MnNiP (Pnma)

The starting structure is Materials Project mp-1102690.

VASP relaxed the atoms and the lattice in PBE, with PBE PAW potentials (P, Mn_pv, Ni_pv), a 520 eV cutoff, Gaussian smearing of 0.1 eV and 5×8×4 k-points along the computed cell's own vectors. The spins are collinear and spin–orbit coupling is left out, so no moment has an orbital part. An atom's moment is the part within a sphere round it, so the atoms' moments needn't add up to the cell's. In a test, such moments on V to Ni lay typically 0.2 to 0.4 μB from measured ordered moments. In a test, a search of spin orders like the one below ended with antiparallel spins for three in four known antiferromagnets, and with parallel ones for seven in eight ferromagnets.

Computing times, on virtual CPUs of a shared server
Method | k-points | Work | Runs | Total CPU time
PBE (VASP) | 5×8×4 | 1 cell of 12 atoms, relaxed | 6 | 3.2 h
A total includes any relaxation, mostly from another method's geometry, and further runs for band edges, spin states, other properties or references, whose cells and meshes can differ.

The PBE formation energy is against the pure elements, each relaxed by the same method, and has no fitted corrections. In a test on known compounds, such values lay typically 0.05 eV per atom from measured enthalpies, and over 0.18 in one case of ten. It doesn't show whether the crystal is stable against other compounds.

The crystal is orthorhombic, Pnma (No. 62), with a = 5.863 Å, b = 3.434 Å, c = 6.751 Å. These and the sites are of the conventional cell, and the computed one has 12 atoms.

Element | Site | Position | Spin moment in PBE (μB)
P | 4c | 0.2408, 3/4, 0.3707 | −0.08
Mn | 4c | 0.0324, 1/4, 0.1590 | 2.34
Ni | 4c | 0.1387, 1/4, 0.5654 | −0.05

Property | Method and value
Net spin moment of the 12-atom cell | PBE gives 8.77 μB
Formation energy | PBE gives −0.558 eV/atom
Volume | PBE gives 11.33 Å³ per atom

In PBE the state given has parallel spins, and no gap or one of under 0.1 eV. Its spins started with sizes of 4 μB on Mn and 1.5 μB on Ni. The crystal was first relaxed from a start with parallel spins, and two other patterns of signs were then tried at that geometry. The first state is the one given. The nearest other had antiparallel spins that cancel, and lay 32 meV per atom of Mn above it. An order that wasn't tried may lie lower. The relaxation kept the symmetry of the atoms and their starting spins. Any distortions of under 0.02 Å were then averaged out.